Relaxed structures: TiO2

In TiO2, a fraction x of the Ti atoms was replaced by V. Every composition used one cell of 24 atoms with 8 of these sites, and the atoms and the lattice relaxed.

TiO2 (Pbca), relaxed in r2SCAN:
{"group": "Pbca", "cell": {"a": 5.132, "b": 9.191, "c": 5.457}, "sites": [["O", "8c", 0.0361, 0.2307, 0.6109], ["O", "8c", 0.1838, 0.0105, 0.8517], ["Ti", "8c", 0.1379, 0.629, 0.5942]]}

Ti5V3O16 (P1), spin-polarized, relaxed in PBEsol:
24
Lattice="5.0936 0.0036 0.0102 0.0064 9.0585 -0.0245 0.0108 -0.0146 5.3939" pbc="T T T"
V 1.81 3.441 0.54
Ti 0.73 7.915 0.55
O 0.231 2.454 0.57
O 2.405 6.973 0.582
O 3.504 4.424 0.74
O 4.147 8.964 0.833
O 1.025 4.493 1.851
O 1.621 8.947 1.902
O 2.728 2.447 2.08
Ti 4.377 3.329 2.136
O 4.859 6.952 2.163
V 3.29 7.841 2.172
V 0.75 5.647 3.248
O 2.317 6.638 3.203
Ti 1.842 1.17 3.253
O 0.18 2.083 3.272
O 4.147 4.645 3.428
O 3.503 0.047 3.516
O 0.953 0.071 4.614
O 1.559 4.563 4.559
O 2.739 2.105 4.81
Ti 3.303 5.696 4.834
O 4.951 6.583 4.82
Ti 4.358 1.141 4.88

TiV7O16 (P1), spin-polarized, relaxed in PBEsol:
24
Lattice="5.0591 0.0002 -0.0014 0.0004 8.942 0.0049 -0.0015 0.0029 5.3252" pbc="T T T"
V 1.805 3.333 0.548
O 2.324 6.873 0.544
O 0.217 2.416 0.578
V 0.728 7.742 0.566
O 3.482 4.417 0.789
O 4.103 8.87 0.806
O 0.935 4.41 1.869
O 1.598 8.842 1.87
O 2.729 2.448 2.086
V 4.328 3.358 2.101
O 4.864 6.88 2.088
V 3.26 7.826 2.115
Ti 1.783 1.149 3.229
O 0.151 2.076 3.246
V 0.737 5.629 3.21
O 2.337 6.528 3.207
O 4.107 4.541 3.437
O 3.506 0.043 3.473
O 1.584 4.536 4.525
O 0.935 0.075 4.572
V 4.326 1.139 4.78
O 2.75 2.077 4.795
V 3.25 5.613 4.752
O 4.857 6.521 4.759

VO2 (Pbca), spin-polarized, relaxed in r2SCAN:
{"group": "Pbca", "cell": {"a": 5.089, "b": 9.042, "c": 5.309}, "sites": [["O", "8c", 0.0306, 0.2266, 0.6159], ["O", "8c", 0.19, 0.0069, 0.8603], ["V", "8c", 0.1475, 0.6288, 0.5924]]}
